Relaxed structures: SnPtS2Te2

Biaxial strain was applied to SnPtS2Te2 in the (0001) plane. Positive strain is tensile. Indices refer to the conventional cell of the ordered crystal (P3m1). The atoms and the rest of the lattice relaxed, so that the only stress is the imposed one.

SnPtS2Te2 (P3m1), relaxed in HSE06+D3(BJ):
{"group": "P3m1", "cell": {"a": 3.817, "c": 11.1}, "sites": [["Pt", "1c", "2/3", "1/3", 0.1252], ["S", "1a", 0, 0, 0.5005], ["S", "1c", "2/3", "1/3", 0.7498], ["Sn", "1b", "1/3", "2/3", 0.6257], ["Te", "1a", 0, 0, 0.9947], ["Te", "1b", "1/3", "2/3", 0.2541]]}

SnPtS2Te2 (P3m1), -1% biaxial strain in the (0001) plane, relaxed in r2SCAN+D3(BJ):
{"group": "P3m1", "cell": {"a": 3.796, "c": 12.078}, "sites": [["Pt", "1c", "2/3", "1/3", 0.1245], ["S", "1a", 0, 0, 0.5078], ["S", "1c", "2/3", "1/3", 0.7436], ["Sn", "1b", "1/3", "2/3", 0.6259], ["Te", "1a", 0, 0, 0], ["Te", "1b", "1/3", "2/3", 0.2482]]}

SnPtS2Te2 (P3m1), -1% biaxial strain in the (0001) plane, relaxed in rVV10 (doubtful: it relaxed to a cell whose proportions differ from the given one's by over 8%):
{"group": "P3m1", "cell": {"a": 3.921, "c": 11.517}, "sites": [["Pt", "1c", "2/3", "1/3", 0.1266], ["S", "1a", 0, 0, 0.4972], ["S", "1c", "2/3", "1/3", 0.7504], ["Sn", "1b", "1/3", "2/3", 0.6247], ["Te", "1a", 0, 0, 0.9954], ["Te", "1b", "1/3", "2/3", 0.2557]]}

SnPtS2Te2 (P3m1), -1% biaxial strain in the (0001) plane, relaxed in HSE06+D3(BJ):
{"group": "P3m1", "cell": {"a": 3.773, "c": 11.367}, "sites": [["Pt", "1c", "2/3", "1/3", 0.1252], ["S", "1a", 0, 0, 0.5018], ["S", "1c", "2/3", "1/3", 0.7485], ["Sn", "1b", "1/3", "2/3", 0.6255], ["Te", "1a", 0, 0, 0.9949], ["Te", "1b", "1/3", "2/3", 0.2541]]}

SnPtS2Te2 (P3m1), +1% biaxial strain in the (0001) plane, relaxed in r2SCAN+D3(BJ):
{"group": "P3m1", "cell": {"a": 3.873, "c": 11.704}, "sites": [["Pt", "1c", "2/3", "1/3", 0.125], ["S", "1a", 0, 0, 0.5061], ["S", "1c", "2/3", "1/3", 0.7444], ["Sn", "1b", "1/3", "2/3", 0.6255], ["Te", "1a", 0, 0, 0.0006], ["Te", "1b", "1/3", "2/3", 0.2484]]}

SnPtS2Te2 (P3m1), +1% biaxial strain in the (0001) plane, relaxed in rVV10 (doubtful: it relaxed to a cell whose proportions differ from the given one's by over 8%):
{"group": "P3m1", "cell": {"a": 4.0, "c": 11.145}, "sites": [["Pt", "1c", "2/3", "1/3", 0.1265], ["S", "1a", 0, 0, 0.4952], ["S", "1c", "2/3", "1/3", 0.7527], ["Sn", "1b", "1/3", "2/3", 0.6251], ["Te", "1a", 0, 0, 0.9957], ["Te", "1b", "1/3", "2/3", 0.2549]]}

SnPtS2Te2 (P3m1), +1% biaxial strain in the (0001) plane, relaxed in HSE06+D3(BJ):
{"group": "P3m1", "cell": {"a": 3.849, "c": 10.918}, "sites": [["Pt", "1c", "2/3", "1/3", 0.1253], ["S", "1a", 0, 0, 0.4995], ["S", "1c", "2/3", "1/3", 0.7506], ["Sn", "1b", "1/3", "2/3", 0.6257], ["Te", "1a", 0, 0, 0.9947], ["Te", "1b", "1/3", "2/3", 0.2543]]}

SnPtS2Te2 (P3m1), +2% biaxial strain in the (0001) plane, relaxed in r2SCAN+D3(BJ):
{"group": "P3m1", "cell": {"a": 3.911, "c": 11.423}, "sites": [["Pt", "1c", "2/3", "1/3", 0.1252], ["S", "1a", 0, 0, 0.5042], ["S", "1c", "2/3", "1/3", 0.7461], ["Sn", "1b", "1/3", "2/3", 0.6255], ["Te", "1a", 0, 0, 0.0001], ["Te", "1b", "1/3", "2/3", 0.249]]}

SnPtS2Te2 (P3m1), +2% biaxial strain in the (0001) plane, relaxed in rVV10:
{"group": "P3m1", "cell": {"a": 4.039, "c": 10.995}, "sites": [["Pt", "1c", "2/3", "1/3", 0.1264], ["S", "1a", 0, 0, 0.4947], ["S", "1c", "2/3", "1/3", 0.7533], ["Sn", "1b", "1/3", "2/3", 0.6252], ["Te", "1a", 0, 0, 0.9958], ["Te", "1b", "1/3", "2/3", 0.2545]]}

SnPtS2Te2 (P3m1), +2% biaxial strain in the (0001) plane, relaxed in HSE06+D3(BJ):
{"group": "P3m1", "cell": {"a": 3.887, "c": 10.759}, "sites": [["Pt", "1c", "2/3", "1/3", 0.1257], ["S", "1a", 0, 0, 0.4987], ["S", "1c", "2/3", "1/3", 0.7507], ["Sn", "1b", "1/3", "2/3", 0.6253], ["Te", "1a", 0, 0, 0.9952], ["Te", "1b", "1/3", "2/3", 0.2544]]}

SnPtS2Te2 (P3m1), +2% biaxial strain in the (0001) plane, other dimensions held, relaxed in r2SCAN+D3(BJ):
{"group": "P3m1", "cell": {"a": 3.911, "c": 11.911}, "sites": [["Pt", "1c", "2/3", "1/3", 0.1246], ["S", "1a", 0, 0, 0.5094], ["S", "1c", "2/3", "1/3", 0.7418], ["Sn", "1b", "1/3", "2/3", 0.6258], ["Te", "1a", 0, 0, 0.0038], ["Te", "1b", "1/3", "2/3", 0.2446]]}

SnPtS2Te2 (P3m1), +2% biaxial strain in the (0001) plane, other dimensions held, relaxed in rVV10 (doubtful: it relaxed to a cell whose proportions differ from the given one's by over 8%):
{"group": "P3m1", "cell": {"a": 4.039, "c": 11.317}, "sites": [["Pt", "1c", "2/3", "1/3", 0.1265], ["S", "1a", 0, 0, 0.4978], ["S", "1c", "2/3", "1/3", 0.7499], ["Sn", "1b", "1/3", "2/3", 0.6248], ["Te", "1a", 0, 0, 0.9991], ["Te", "1b", "1/3", "2/3", 0.252]]}

SnPtS2Te2 (P3m1), +2% biaxial strain in the (0001) plane, other dimensions held, relaxed in HSE06+D3(BJ):
{"group": "P3m1", "cell": {"a": 3.887, "c": 11.161}, "sites": [["Pt", "1c", "2/3", "1/3", 0.1251], ["S", "1a", 0, 0, 0.5031], ["S", "1c", "2/3", "1/3", 0.7473], ["Sn", "1b", "1/3", "2/3", 0.6256], ["Te", "1a", 0, 0, 0.9986], ["Te", "1b", "1/3", "2/3", 0.2504]]}
